Relaxed structures: Sb6SeTe8

Shear strain was applied to Sb6SeTe8 between [010] and [001]. The strain is the decrease of the right angle between them, in hundredths of a radian. Indices refer to the conventional cell of the ordered crystal (Cm). On the hexagonal axes of the simpler crystal in which Se and Te aren't told apart, [010] is of the type <11-20>. Only the atoms relaxed in the strained cells.

Sb6SeTe8 (Cm), +1.2% shear strain between [010] and [001], relaxed in PBE+D3(BJ) (VASP):
15
Lattice="4.2457 0.0254 0 -0.0613 -10.1929 0.0053 -2.1071 2.6202 -10.7106" pbc="T T T"
Te -2.102 2.54 -10.7
Sb 0.022 0.387 -9.932
Se 2.149 -1.325 -9.142
Te -0.063 -4.233 -8.685
Sb 2.065 -6.183 -7.873
Te -0.055 -8.401 -7.134
Sb 2.134 -0.422 -6.493
Te 0.012 -2.403 -5.69
Te 2.063 -5.144 -5.052
Sb -0.057 -7.134 -4.271
Te 2.128 0.854 -3.598
Sb 0.005 -1.353 -2.862
Te 2.13 -3.3 -2.048
Te -0.061 -6.069 -1.448
Sb 2.064 -8.027 -0.72

Sb6SeTe8 (Cm), +2.4% shear strain between [010] and [001], relaxed in PBE+D3(BJ) (VASP):
15
Lattice="4.2457 0.0508 0 -0.1226 -10.1929 0.0053 -2.0912 2.6075 -10.7106" pbc="T T T"
Te -2.082 2.526 -10.7
Sb 0.045 0.389 -9.934
Se 2.176 -1.309 -9.143
Te -0.127 -4.236 -8.683
Sb 2.008 -6.172 -7.871
Te -0.11 -8.401 -7.134
Sb 2.145 -0.406 -6.495
Te 0.024 -2.399 -5.693
Te 2.003 -5.134 -5.05
Sb -0.114 -7.136 -4.269
Te 2.133 0.867 -3.599
Sb 0.01 -1.35 -2.865
Te 2.139 -3.284 -2.05
Te -0.123 -6.073 -1.445
Sb 2.004 -8.017 -0.718

Sb6SeTe8 (Cm), +3.6% shear strain between [010] and [001], relaxed in PBE+D3(BJ) (VASP):
15
Lattice="4.2457 0.0762 0 -0.1839 -10.1929 0.0053 -2.0754 2.5948 -10.7106" pbc="T T T"
Te -2.062 2.514 -10.7
Sb 0.069 0.393 -9.937
Se 2.205 -1.289 -9.145
Te -0.192 -4.243 -8.68
Sb 1.948 -6.165 -7.868
Te -0.165 -8.4 -7.135
Sb 2.158 -0.386 -6.498
Te 0.039 -2.39 -5.697
Te 1.94 -5.13 -5.046
Sb -0.173 -7.142 -4.265
Te 2.138 0.879 -3.598
Sb 0.018 -1.345 -2.868
Te 2.15 -3.263 -2.054
Te -0.187 -6.081 -1.442
Sb 1.942 -8.011 -0.714
